Relaxed structures from a DFT study of Re on B's site in BN (P63/mmc)

They can include metastable forms and reference structures, such as a clean host or a free molecule. Learned potentials proposed many of the starting structures, and made any amorphous part.

A periodic cell (B47N48Re, charge +4), relaxed in DD-RSH-CAM:
96
Lattice="3.7508 -6.4965 6.5286 -7.5016 0 6.5286 -5.001 -8.662 0" pbc="T T T"
B -3.711 -9.514 1.616
B -2.37 -7.19 1.628
N -2.489 -5.772 1.612
B -3.664 -4.973 1.61
B -1.212 -5.046 1.584
N -3.746 -3.588 1.568
N -1.247 -3.614 1.574
B -2.487 -2.897 1.557
B 0.013 -2.927 1.58
N -2.519 -1.461 1.556
N 0.002 -1.458 1.598
B -1.279 -0.839 1.585
N -6.376 -8.007 1.769
N -3.629 -8.014 1.806
N -5.008 -5.637 1.797
Re -5.01 -7.223 2.537
N -4.998 -7.219 4.585
B -3.751 -12.275 4.916
N -2.499 -11.555 4.934
N -5.003 -11.545 4.909
B -7.519 -10.115 4.914
B -5 -10.118 4.906
B -2.48 -10.123 4.918
N -8.754 -9.382 4.911
N -6.254 -9.386 4.886
N -3.744 -9.388 4.891
N -1.246 -9.387 4.915
B -6.317 -7.977 4.875
B -3.682 -7.979 4.877
B -8.775 -7.945 4.914
B -1.225 -7.949 4.911
N -7.507 -7.22 4.885
N -2.493 -7.221 4.888
N 0.006 -7.217 4.912
B -7.513 -5.766 4.899
B -2.489 -5.769 4.904
B 0.002 -5.775 4.909
B -5.001 -5.696 4.872
N -1.255 -5.053 4.904
N 1.248 -5.052 4.928
N -6.252 -5.046 4.877
N -3.749 -5.047 4.883
B -6.258 -3.584 4.904
B -3.752 -3.588 4.911
B -1.25 -3.61 4.91
N -5.002 -2.884 4.902
N -2.5 -2.886 4.909
B -5.009 -1.439 4.909
B -3.886 -13.678 8.127
N -6.266 -12.267 8.135
N -3.772 -12.261 8.132
B -7.514 -11.551 8.143
B -5.049 -11.524 8.122
B -2.603 -11.454 8.138
N -9.979 -10.138 8.129
N -7.499 -10.108 8.139
N -5.013 -10.096 8.127
N -2.522 -10.07 8.11
B -8.724 -9.402 8.134
B -6.257 -9.374 8.137
B -1.26 -9.357 8.103
B -3.786 -9.35 8.123
N -8.714 -7.947 8.13
N -6.241 -7.936 8.123
N -3.759 -7.927 8.119
N -1.26 -7.936 8.111
B -7.461 -7.211 8.131
B -5.001 -7.208 8.142
B -2.518 -7.207 8.127
B -0.028 -7.224 8.096
N -7.493 -5.775 8.126
N -5.004 -5.775 8.136
N -2.517 -5.776 8.134
N -0.043 -5.776 8.107
B -6.24 -5.06 8.139
B -3.759 -5.058 8.146
B -1.298 -5.041 8.126
N -6.248 -3.619 8.129
N -3.75 -3.621 8.144
B -4.987 -2.929 8.134
B -7.509 -14.437 11.444
B -8.748 -12.277 11.447
B -6.252 -12.271 11.44
N -4.996 -11.552 11.433
B -7.492 -10.11 11.437
B -5.002 -10.103 11.431
N -6.248 -9.385 11.436
N -3.753 -9.379 11.435
B -6.246 -7.943 11.435
B -3.754 -7.936 11.437
B -5.002 -5.775 11.443
N -8.754 -13.716 11.462
N -6.256 -13.714 11.457
N -7.499 -11.552 11.457
N -5.001 -7.216 11.453
N -2.502 -7.217 11.451

A periodic cell (B47N48Re, charge -2, net moment 2 μB), relaxed in DD-RSH-CAM:
96
Lattice="3.7508 -6.4965 6.5286 -7.5016 0 6.5286 -5.001 -8.662 0" pbc="T T T"
B -3.763 -5.027 1.498
N -2.5 -5.773 1.583
B -1.262 -5.057 1.64
N -6.341 -7.991 1.717
N -3.658 -7.997 1.732
B -2.487 -7.244 1.662
N -3.754 -3.591 1.698
N -1.252 -3.611 1.683
B -2.51 -2.889 1.731
B -0.001 -2.881 1.696
N 0.001 -1.451 1.737
B -3.716 -9.39 1.76
N -2.524 -1.464 1.78
B -1.281 -0.721 1.77
N 1.217 -5.038 4.849
B -3.766 -12.269 4.856
N -5.016 -11.541 4.875
N -2.516 -11.541 4.853
B -7.509 -10.1 4.9
B -5.007 -10.101 4.884
B -2.506 -10.111 4.883
N -8.753 -9.382 4.903
N -6.255 -9.38 4.897
N -3.755 -9.381 4.894
N -1.25 -9.386 4.898
B -8.749 -7.928 4.864
B -6.247 -7.936 4.871
B -3.751 -7.939 4.881
B -1.245 -7.943 4.904
N -7.49 -7.214 4.87
N -4.997 -7.217 4.901
N -2.499 -7.22 4.903
N -0.001 -7.219 4.907
B -7.494 -5.775 4.859
B -4.998 -5.779 4.884
B -2.503 -5.777 4.892
B -0.003 -5.766 4.88
N -6.244 -5.055 4.877
N -3.751 -5.055 4.894
N -1.262 -5.05 4.887
B -6.248 -3.614 4.875
B -3.754 -3.611 4.895
B -1.258 -3.607 4.888
N -4.999 -2.893 4.894
N -2.507 -2.885 4.905
B -5.012 -1.442 4.898
Re -1.244 -13.879 6.807
N -1.252 -12.115 7.726
B -2.495 -11.518 8.011
N -3.753 -12.266 8.096
B -4.99 -11.553 8.147
B -3.763 -13.736 8.188
N -6.251 -12.271 8.171
B -7.494 -11.553 8.184
N -7.488 -10.11 8.184
N -4.998 -10.101 8.163
N -2.512 -10.076 8.196
B -8.738 -9.39 8.223
B -6.243 -9.385 8.175
B -3.753 -9.37 8.195
B -1.255 -9.372 8.214
N -8.714 -7.946 8.217
N -6.239 -7.94 8.178
N -3.755 -7.928 8.199
N -1.261 -7.931 8.23
B -7.487 -7.22 8.187
B -4.999 -7.211 8.187
B -2.505 -7.212 8.211
N -7.5 -5.775 8.178
N -5.005 -5.772 8.175
N -2.513 -5.774 8.184
N -0.035 -5.774 8.231
B -6.256 -5.051 8.191
B -3.754 -5.056 8.187
B -1.264 -5.054 8.201
N -6.248 -3.612 8.201
N -3.742 -3.618 8.181
B -4.989 -2.901 8.22
N -9.972 -10.137 8.264
B -0.009 -7.215 8.26
N -8.754 -13.704 11.185
N -6.217 -13.699 11.361
B -8.753 -12.278 11.406
B -6.237 -12.27 11.364
N -7.488 -11.542 11.369
N -4.987 -11.545 11.373
B -7.496 -10.113 11.406
B -4.997 -10.108 11.392
N -6.248 -9.387 11.409
N -3.746 -9.395 11.393
B -6.24 -7.94 11.426
B -3.748 -7.949 11.405
N -4.999 -7.238 11.421
N -2.501 -7.238 11.421
B -7.5 -14.41 11.559
B -4.999 -5.75 11.552

A periodic cell (B47N48Re, charge -1, net moment 1 μB), relaxed in HSE06:
96
Lattice="3.7508 -6.4965 6.5286 -7.5016 0 6.5286 -5.001 -8.662 0" pbc="T T T"
B -3.752 -5.006 1.57
B -1.292 -0.747 1.569
N -2.503 -5.77 1.66
B -1.259 -5.054 1.685
N -1.254 -3.609 1.702
B -0.005 -2.883 1.682
N -0.008 -1.448 1.656
B -3.735 -9.398 1.758
N -3.685 -7.982 1.781
B -2.484 -7.229 1.76
N -3.756 -3.581 1.77
B -2.507 -2.885 1.771
N -2.529 -1.456 1.767
B -3.762 -12.265 4.866
N -5.012 -11.543 4.885
N -2.516 -11.54 4.862
B -7.508 -10.101 4.917
B -5.007 -10.101 4.895
B -2.504 -10.105 4.895
N -8.758 -9.38 4.929
N -6.257 -9.38 4.907
N -3.755 -9.381 4.904
N -1.251 -9.383 4.913
B -8.751 -7.932 4.897
B -6.249 -7.937 4.895
B -3.752 -7.939 4.896
B -1.249 -7.941 4.92
N -7.497 -7.216 4.887
N -4.999 -7.218 4.907
N -2.5 -7.218 4.921
N -0.001 -7.218 4.915
B -7.496 -5.775 4.873
B -4.998 -5.778 4.901
B -2.501 -5.776 4.917
B -0.002 -5.771 4.901
N -6.246 -5.056 4.892
N -3.75 -5.054 4.916
N -1.255 -5.05 4.913
N 1.234 -5.044 4.863
B -6.249 -3.614 4.892
B -3.753 -3.612 4.919
B -1.256 -3.606 4.906
N -5.001 -2.891 4.92
N -2.506 -2.884 4.924
B -5.008 -1.447 4.919
Re -1.059 -13.829 6.814
N -2.632 -14.546 7.741
N -1.223 -12.102 7.738
B -3.775 -13.739 7.963
N -3.745 -12.276 7.971
B -2.493 -11.516 7.963
N -6.25 -12.271 8.149
B -4.989 -11.558 8.097
B -7.498 -11.553 8.18
N -7.495 -10.11 8.198
N -5.001 -10.109 8.151
N -2.516 -10.082 8.19
B -6.248 -9.387 8.181
B -3.759 -9.373 8.185
B -1.262 -9.371 8.246
N -6.248 -7.942 8.191
N -3.761 -7.93 8.199
B -7.493 -7.218 8.227
B -5.006 -7.212 8.187
B -2.511 -7.212 8.212
B -0.017 -7.216 8.244
N -7.504 -5.775 8.211
N -5.01 -5.772 8.176
N -2.515 -5.773 8.189
N -0.029 -5.776 8.188
B -6.259 -5.05 8.198
B -3.759 -5.053 8.182
B -1.265 -5.053 8.183
N -6.254 -3.611 8.207
N -3.748 -3.614 8.181
B -4.997 -2.899 8.224
N -9.986 -10.128 8.286
B -8.744 -9.39 8.264
N -8.727 -7.945 8.289
N -1.267 -7.931 8.251
N -8.77 -13.704 11.155
B -7.508 -14.431 11.449
N -6.237 -13.699 11.398
B -8.757 -12.268 11.399
B -6.241 -12.262 11.37
N -7.489 -11.539 11.363
N -4.991 -11.546 11.382
B -7.5 -10.107 11.412
B -4.999 -10.107 11.397
N -6.248 -9.385 11.417
N -3.749 -9.393 11.4
B -3.754 -7.953 11.387
B -6.249 -7.941 11.416
N -5.004 -7.234 11.371
N -2.508 -7.237 11.415
B -5.006 -5.771 11.402

A periodic cell (B47N48Re, charge -2, net moment 2 μB), relaxed in HSE06:
96
Lattice="3.7508 -6.4965 6.5286 -7.5016 0 6.5286 -5.001 -8.662 0" pbc="T T T"
B -3.762 -5.029 1.502
N -2.501 -5.772 1.58
B -1.261 -5.057 1.636
N -6.333 -7.987 1.716
N -3.665 -7.992 1.723
B -2.488 -7.24 1.657
N -3.754 -3.593 1.708
N -1.252 -3.611 1.681
B -2.508 -2.889 1.736
B -0.002 -2.882 1.694
N 0.002 -1.451 1.737
B -3.718 -9.389 1.757
N -2.522 -1.462 1.786
B -1.276 -0.721 1.772
N 1.215 -5.039 4.84
B -3.766 -12.269 4.851
N -5.016 -11.54 4.872
N -2.518 -11.541 4.853
B -7.509 -10.099 4.906
B -5.007 -10.1 4.885
B -2.505 -10.111 4.886
N -8.752 -9.381 4.911
N -6.255 -9.379 4.9
N -3.755 -9.381 4.896
N -1.25 -9.385 4.904
B -8.749 -7.927 4.866
B -6.246 -7.935 4.871
B -3.75 -7.94 4.882
B -1.245 -7.943 4.908
N -7.489 -7.214 4.869
N -4.996 -7.217 4.9
N -2.499 -7.219 4.905
N -0.001 -7.219 4.91
B -7.494 -5.774 4.857
B -4.998 -5.779 4.883
B -2.503 -5.776 4.892
B -0.003 -5.766 4.877
N -6.244 -5.055 4.876
N -3.751 -5.054 4.894
N -1.262 -5.049 4.884
B -6.248 -3.614 4.875
B -3.753 -3.611 4.898
B -1.258 -3.606 4.888
N -4.999 -2.893 4.898
N -2.507 -2.884 4.91
B -5.01 -1.443 4.904
Re -1.244 -13.87 6.795
N -1.253 -12.121 7.73
B -2.495 -11.518 8.017
N -3.752 -12.266 8.096
B -4.99 -11.554 8.146
B -3.761 -13.734 8.185
N -6.25 -12.271 8.167
B -7.495 -11.553 8.18
N -7.489 -10.111 8.182
N -4.999 -10.103 8.162
N -2.512 -10.077 8.207
B -8.739 -9.389 8.223
B -6.244 -9.384 8.172
B -3.755 -9.371 8.198
B -1.254 -9.374 8.223
N -8.717 -7.946 8.216
N -6.24 -7.94 8.174
N -3.755 -7.93 8.2
N -1.26 -7.933 8.234
B -7.488 -7.219 8.184
B -4.999 -7.211 8.184
B -2.504 -7.212 8.21
N -7.501 -5.775 8.173
N -5.006 -5.772 8.169
N -2.511 -5.774 8.179
N -0.032 -5.775 8.229
B -6.256 -5.051 8.185
B -3.754 -5.056 8.182
B -1.263 -5.054 8.196
N -6.249 -3.612 8.196
N -3.742 -3.618 8.176
B -4.99 -2.9 8.218
N -9.974 -10.135 8.266
B -0.008 -7.216 8.262
N -8.753 -13.706 11.18
N -6.218 -13.7 11.362
B -8.753 -12.28 11.418
B -6.237 -12.271 11.363
N -7.486 -11.543 11.372
N -4.987 -11.545 11.37
B -7.497 -10.114 11.409
B -4.996 -10.107 11.391
N -6.247 -9.388 11.41
N -3.745 -9.394 11.392
B -6.241 -7.941 11.428
B -3.749 -7.947 11.407
N -5.001 -7.239 11.424
N -2.499 -7.24 11.425
B -7.5 -14.413 11.558
B -5.002 -5.752 11.553

A periodic cell (B47N48Re, charge -1, net moment 1 μB), relaxed in DD-RSH-CAM:
96
Lattice="3.7508 -6.4965 6.5286 -7.5016 0 6.5286 -5.001 -8.662 0" pbc="T T T"
B -3.758 -5.006 1.571
B -1.295 -0.742 1.568
N -2.505 -5.771 1.664
B -1.26 -5.054 1.684
N -1.254 -3.609 1.697
B -0.005 -2.882 1.683
N -2.53 -1.458 1.749
N -0.008 -1.447 1.66
B -3.731 -9.396 1.775
N -3.68 -7.984 1.817
B -2.484 -7.234 1.776
N -3.755 -3.579 1.752
B -2.51 -2.883 1.755
B -3.759 -12.266 4.876
N -5.009 -11.544 4.887
N -2.513 -11.542 4.87
B -7.506 -10.102 4.907
B -5.005 -10.102 4.893
B -2.505 -10.108 4.895
N -8.757 -9.38 4.917
N -6.255 -9.38 4.901
N -3.754 -9.381 4.9
N -1.252 -9.384 4.907
B -8.751 -7.932 4.894
B -6.248 -7.937 4.892
B -3.752 -7.939 4.892
B -1.248 -7.941 4.912
N -7.497 -7.216 4.889
N -4.999 -7.217 4.904
N -2.5 -7.218 4.913
N -0.001 -7.216 4.91
B -7.498 -5.774 4.875
B -5.001 -5.777 4.896
B -2.501 -5.775 4.908
B 0 -5.77 4.9
N -6.249 -5.054 4.891
N -3.751 -5.055 4.907
N -1.254 -5.051 4.908
N 1.237 -5.046 4.872
B -6.251 -3.613 4.889
B -3.752 -3.612 4.909
B -1.254 -3.607 4.901
N -5.001 -2.891 4.912
N -2.504 -2.885 4.912
B -5.007 -1.447 4.91
Re -1.039 -13.836 6.823
N -2.628 -14.541 7.757
N -1.225 -12.109 7.758
B -3.772 -13.742 7.967
N -3.746 -12.275 7.981
B -2.49 -11.518 7.966
B -4.989 -11.558 8.102
N -6.252 -12.27 8.152
B -7.5 -11.552 8.182
N -7.497 -10.11 8.2
N -5.003 -10.108 8.153
N -2.518 -10.081 8.182
B -6.249 -9.387 8.184
B -3.759 -9.373 8.182
B -1.263 -9.37 8.232
N -6.248 -7.941 8.194
N -3.763 -7.931 8.197
N -1.27 -7.93 8.236
B -7.492 -7.219 8.229
B -5.006 -7.214 8.188
B -2.514 -7.211 8.207
B -0.019 -7.216 8.231
N -7.503 -5.774 8.212
N -5.008 -5.773 8.182
N -2.515 -5.771 8.191
N -0.03 -5.775 8.181
B -6.257 -5.052 8.2
B -3.758 -5.053 8.184
B -1.264 -5.053 8.181
N -6.254 -3.612 8.21
N -3.75 -3.615 8.185
B -4.997 -2.898 8.225
N -9.986 -10.131 8.286
B -8.746 -9.389 8.264
N -8.724 -7.944 8.288
N -8.77 -13.704 11.168
B -7.509 -14.431 11.447
N -6.242 -13.7 11.399
B -8.758 -12.27 11.406
B -6.244 -12.261 11.376
N -7.492 -11.54 11.37
N -4.995 -11.546 11.388
B -7.501 -10.107 11.413
B -5 -10.106 11.4
N -6.25 -9.385 11.416
N -3.75 -9.39 11.402
B -3.756 -7.951 11.39
B -6.25 -7.941 11.416
N -5.005 -7.231 11.378
N -2.508 -7.233 11.413
B -5.005 -5.771 11.41
